Relaxed structures: Nb3WMo4

In Nb3WMo4, every W atom was replaced by Ti, Co, Ru or Ta. Each began in the structure of Nb3WMo4, and the atoms and the lattice relaxed within its symmetry.

Nb3WMo4 (P4/mmm), relaxed in r2SCAN+rVV10 (our DFT code):
{"group": "P4/mmm", "cell": {"a": 3.193, "c": 12.812}, "sites": [["Mo", "2h", 0.5, 0.5, 0.1265], ["Mo", "2h", 0.5, 0.5, 0.3789], ["Nb", "1a", 0, 0, 0], ["Nb", "2g", 0, 0, 0.2515], ["W", "1b", 0, 0, 0.5]]}

Nb3WMo4 (P4/mmm), relaxed in WC (SIESTA):
{"group": "P4/mmm", "cell": {"a": 3.19, "c": 12.79}, "sites": [["Mo", "2h", 0.5, 0.5, 0.1264], ["Mo", "2h", 0.5, 0.5, 0.3785], ["Nb", "1a", 0, 0, 0], ["Nb", "2g", 0, 0, 0.2513], ["W", "1b", 0, 0, 0.5]]}

Nb3TiMo4 (P4/mmm), relaxed in PBEsol (our DFT code):
{"group": "P4/mmm", "cell": {"a": 3.182, "c": 12.684}, "sites": [["Mo", "2h", 0.5, 0.5, 0.126], ["Mo", "2h", 0.5, 0.5, 0.3767], ["Nb", "1a", 0, 0, 0], ["Nb", "2g", 0, 0, 0.2523], ["Ti", "1b", 0, 0, 0.5]]}

Nb3TiMo4 (P4/mmm), relaxed in r2SCAN+rVV10 (our DFT code):
{"group": "P4/mmm", "cell": {"a": 3.2, "c": 12.75}, "sites": [["Mo", "2h", 0.5, 0.5, 0.126], ["Mo", "2h", 0.5, 0.5, 0.3764], ["Nb", "1a", 0, 0, 0], ["Nb", "2g", 0, 0, 0.2524], ["Ti", "1b", 0, 0, 0.5]]}

Nb3TiMo4 (P4/mmm), relaxed in HISS (our DFT code):
{"group": "P4/mmm", "cell": {"a": 3.19, "c": 12.705}, "sites": [["Mo", "2h", 0.5, 0.5, 0.1259], ["Mo", "2h", 0.5, 0.5, 0.3758], ["Nb", "1a", 0, 0, 0], ["Nb", "2g", 0, 0, 0.2525], ["Ti", "1b", 0, 0, 0.5]]}

Nb3CoMo4 (P4/mmm), spin-polarized, unstable to distortion according to a learned potential, relaxed in PBEsol (our DFT code):
{"group": "P4/mmm", "cell": {"a": 3.181, "c": 12.243}, "sites": [["Co", "1b", 0, 0, 0.5], ["Mo", "2h", 0.5, 0.5, 0.1318], ["Mo", "2h", 0.5, 0.5, 0.3909], ["Nb", "1a", 0, 0, 0], ["Nb", "2g", 0, 0, 0.2601]]}

Nb3CoMo4 (P4/mmm), spin-polarized, unstable to distortion according to a learned potential, relaxed in r2SCAN+rVV10 (our DFT code):
{"group": "P4/mmm", "cell": {"a": 3.196, "c": 12.398}, "sites": [["Co", "1b", 0, 0, 0.5], ["Mo", "2h", 0.5, 0.5, 0.1311], ["Mo", "2h", 0.5, 0.5, 0.389], ["Nb", "1a", 0, 0, 0], ["Nb", "2g", 0, 0, 0.2584]]}

Nb3CoMo4 (P4/mmm), spin-polarized, unstable to distortion according to a learned potential, relaxed in HISS (our DFT code):
{"group": "P4/mmm", "cell": {"a": 3.192, "c": 12.384}, "sites": [["Co", "1b", 0, 0, 0.5], ["Mo", "2h", 0.5, 0.5, 0.1307], ["Mo", "2h", 0.5, 0.5, 0.3881], ["Nb", "1a", 0, 0, 0], ["Nb", "2g", 0, 0, 0.2574]]}

Nb3RuMo4 (P4/mmm), unstable to distortion according to a learned potential, relaxed in r2SCAN+rVV10 (our DFT code):
{"group": "P4/mmm", "cell": {"a": 3.181, "c": 12.737}, "sites": [["Mo", "2h", 0.5, 0.5, 0.1286], ["Mo", "2h", 0.5, 0.5, 0.3796], ["Nb", "1a", 0, 0, 0], ["Nb", "2g", 0, 0, 0.2535], ["Ru", "1b", 0, 0, 0.5]]}

Nb3TaMo4 (P4/mmm), relaxed in r2SCAN+rVV10 (our DFT code):
{"group": "P4/mmm", "cell": {"a": 3.21, "c": 12.84}, "sites": [["Mo", "2h", 0.5, 0.5, 0.125], ["Mo", "2h", 0.5, 0.5, 0.3749], ["Nb", "1a", 0, 0, 0], ["Nb", "2g", 0, 0, 0.2502], ["Ta", "1b", 0, 0, 0.5]]}

Nb3TaMo4 (P4/mmm), relaxed in WC (SIESTA):
{"group": "P4/mmm", "cell": {"a": 3.205, "c": 12.822}, "sites": [["Mo", "2h", 0.5, 0.5, 0.125], ["Mo", "2h", 0.5, 0.5, 0.3749], ["Nb", "1a", 0, 0, 0], ["Nb", "2g", 0, 0, 0.2501], ["Ta", "1b", 0, 0, 0.5]]}
